Relaxed structures: SiSn

In SiSn, every Sn atom was replaced by C or Ge. Each began in the structure of SiSn, and the atoms and the lattice relaxed within its symmetry.

SiGe (P63mc), held on the lattice of SiSn, relaxed in PBE (Quantum ESPRESSO):
{"group": "P6_3mc", "cell": {"a": 4.279, "c": 7.047}, "sites": [["Ge", "2b", "1/3", "2/3", 0.0004], ["Si", "2b", "1/3", "2/3", 0.3756]]}
